Relaxed structures: Li2TaNbO6

In Li2TaNbO6, every Ta atom was replaced by V or Bi. Each began in the structure of Li2TaNbO6, and the atoms and the lattice relaxed within its symmetry.

Li2VNbO6 (R-3), unstable to distortion according to a learned potential, relaxed in PBE (VASP):
{"group": "R-3", "cell": {"a": 5.139, "c": 13.243}, "sites": [["Li", "6c", 0, 0, 0.2248], ["Nb", "3b", 0, 0, 0.5], ["O", "18f", 0.0145, 0.3947, 0.7498], ["V", "3a", 0, 0, 0]]}
